Relaxed structures: InGaZnO4

In InGaZnO4, one Zn atom in 4 was replaced by Li, Al or Bi. All runs used one cell of 28 atoms, in which the atoms and the lattice relaxed.

Li substituting for Zn in InGaZnO4 (R3m), 1 in 4, spin-polarized, relaxed in PBEsol (VASP):
{"group": "R3m", "cell": {"a": 6.626, "c": 25.723}, "sites": [["Ga", "3a", 0, 0, 0.2146], ["Ga", "9b", 0.1669, 0.3337, 0.5455], ["In", "3a", 0, 0, 0.9967], ["In", "9b", 0.1682, 0.3363, 0.3314], ["Li", "3a", 0, 0, 0.7807], ["O", "3a", 0, 0, 0.1359], ["O", "3a", 0, 0, 0.2902], ["O", "3a", 0, 0, 0.7047], ["O", "3a", 0, 0, 0.8766], ["O", "9b", 0.002, 0.501, 0.7053], ["O", "9b", 0.0027, 0.5014, 0.8788], ["O", "9b", 0.0087, 0.5044, 0.1361], ["O", "9b", 0.1677, 0.3354, 0.6214], ["Zn", "9b", 0.1676, 0.3351, 0.115]]}

Bi substituting for Zn in InGaZnO4 (R3m), 1 in 4, relaxed in PBEsol (VASP):
{"group": "R3m", "cell": {"a": 6.709, "c": 26.613}, "sites": [["Bi", "3a", 0, 0, 0.7809], ["Ga", "3a", 0, 0, 0.2129], ["Ga", "9b", 0.0055, 0.5028, 0.2163], ["In", "3a", 0, 0, 0], ["In", "9b", 0.0048, 0.5024, 0.9935], ["O", "3a", 0, 0, 0.137], ["O", "3a", 0, 0, 0.2879], ["O", "3a", 0, 0, 0.6951], ["O", "3a", 0, 0, 0.8734], ["O", "9b", 0.0022, 0.5011, 0.8815], ["O", "9b", 0.0317, 0.5159, 0.1401], ["O", "9b", 0.1684, 0.3368, 0.0382], ["O", "9b", 0.1722, 0.3443, 0.622], ["Zn", "9b", 0.0027, 0.5014, 0.7793]]}
